Relaxed structures: Ti2N

In Ti2N, every Ti atom was replaced by Zr or Hf. Each began in the structure of Ti2N, and the atoms and the lattice relaxed within its symmetry.

Hf2N (P42/mnm), held on the lattice of Ti2N, relaxed in PBEsol (Quantum ESPRESSO):
{"group": "P4_2/mnm", "cell": {"a": 4.904, "c": 3.003}, "sites": [["Hf", "4f", 0.2069, 0.7931, 0.5], ["N", "2a", 0, 0, 0]]}
